Relaxed structures: GaAlN2

A uniaxial stress strained GaAlN2 along [0001]. Positive strain is tensile. The atoms and the rest of the lattice relaxed, so that the only stress is the imposed one.

GaAlN2 (P3m1), -0.75% uniaxial strain along [0001], relaxed in PBE (Quantum ESPRESSO):
{"group": "P3m1", "cell": {"a": 3.178, "c": 5.108}, "sites": [["Al", "1a", 0, 0, 0.9966], ["Ga", "1b", "1/3", "2/3", 0.4986], ["N", "1a", 0, 0, 0.369], ["N", "1b", "1/3", "2/3", 0.8858]]}

GaAlN2 (P3m1), -1.5% uniaxial strain along [0001], relaxed in PBE (Quantum ESPRESSO):
{"group": "P3m1", "cell": {"a": 3.183, "c": 5.069}, "sites": [["Al", "1a", 0, 0, 0.9958], ["Ga", "1b", "1/3", "2/3", 0.4978], ["N", "1a", 0, 0, 0.3699], ["N", "1b", "1/3", "2/3", 0.8866]]}

GaAlN2 (P3m1), -2.25% uniaxial strain along [0001], relaxed in PBE (Quantum ESPRESSO):
{"group": "P3m1", "cell": {"a": 3.188, "c": 5.031}, "sites": [["Al", "1a", 0, 0, 0.9949], ["Ga", "1b", "1/3", "2/3", 0.4968], ["N", "1a", 0, 0, 0.3708], ["N", "1b", "1/3", "2/3", 0.8874]]}

GaAlN2 (P3m1), -2.25% uniaxial strain along [0001], other dimensions held, relaxed in PBE (Quantum ESPRESSO):
{"group": "P3m1", "cell": {"a": 3.173, "c": 5.031}, "sites": [["Al", "1a", 0, 0, 0.9952], ["Ga", "1b", "1/3", "2/3", 0.4973], ["N", "1a", 0, 0, 0.3704], ["N", "1b", "1/3", "2/3", 0.8871]]}
